Relaxed structures: LaBiAl2O6

One point defect at a time was put into LaBiAl2O6: Al vacancy; La-on-Bi antisite; La vacancy. The perfect cell has 40 atoms. Its lattice was held, and the atoms relaxed.

A neutral Al vacancy in LaBiAl2O6 (I-42m), 40-atom cell, relaxed in PBEsol (VASP):
{"group": "I-4", "cell": {"a": 7.511, "c": 15.221}, "sites": [["Al", "2a", 0, 0, 0], ["Al", "2c", 0, 0.5, 0.25], ["Al", "2d", 0, 0.5, 0.75], ["Al", "4e", 0, 0, 0.2439], ["Al", "4f", 0, 0.5, 0.5002], ["Bi", "8g", 0.1984, 0.2182, 0.6035], ["La", "8g", 0.2408, 0.7535, 0.1327], ["O", "4e", 0, 0, 0.123], ["O", "4e", 0, 0, 0.3668], ["O", "4f", 0, 0.5, 0.1234], ["O", "4f", 0, 0.5, 0.6265], ["O", "8g", 0.0209, 0.251, 0.2475], ["O", "8g", 0.0272, 0.2505, 0.7474], ["O", "8g", 0.0389, 0.7386, 0.5087], ["O", "8g", 0.0513, 0.7511, 0.9986]]}

A neutral La-on-Bi antisite in LaBiAl2O6 (I-42m), 40-atom cell, relaxed in PBEsol (VASP):
{"group": "I-4m2", "cell": {"a": 7.511, "c": 15.221}, "sites": [["Al", "16j", 0.2496, 0.2497, 0.3748], ["Bi", "2b", 0, 0, 0.5], ["Bi", "2c", 0, 0.5, 0.25], ["Bi", "2d", 0, 0.5, 0.75], ["La", "2a", 0, 0, 0], ["La", "4e", 0, 0, 0.2504], ["La", "4f", 0, 0.5, 0.5004], ["O", "8g", 0.2499, 0.2499, 0.5], ["O", "8h", 0.2472, 0.2528, 0.25], ["O", "8i", 0, 0.2118, 0.377], ["O", "8i", 0, 0.2133, 0.8757], ["O", "8i", 0, 0.2866, 0.1251], ["O", "8i", 0, 0.2878, 0.6276]]}

A neutral La vacancy in LaBiAl2O6 (I-42m), 40-atom cell, spin-polarized, relaxed in PBEsol (VASP):
{"group": "I-4m2", "cell": {"a": 7.511, "c": 15.221}, "sites": [["Al", "16j", 0.2449, 0.2453, 0.8772], ["Bi", "4e", 0, 0, 0.2494], ["Bi", "4f", 0, 0.5, 0.5014], ["La", "2b", 0, 0, 0.5], ["La", "2c", 0, 0.5, 0.25], ["La", "2d", 0, 0.5, 0.75], ["O", "8g", 0.2399, 0.2399, 0.5], ["O", "8h", 0.2451, 0.2549, 0.75], ["O", "8i", 0, 0.2042, 0.6307], ["O", "8i", 0, 0.2125, 0.1381], ["O", "8i", 0, 0.293, 0.3772], ["O", "8i", 0, 0.3003, 0.8783]]}
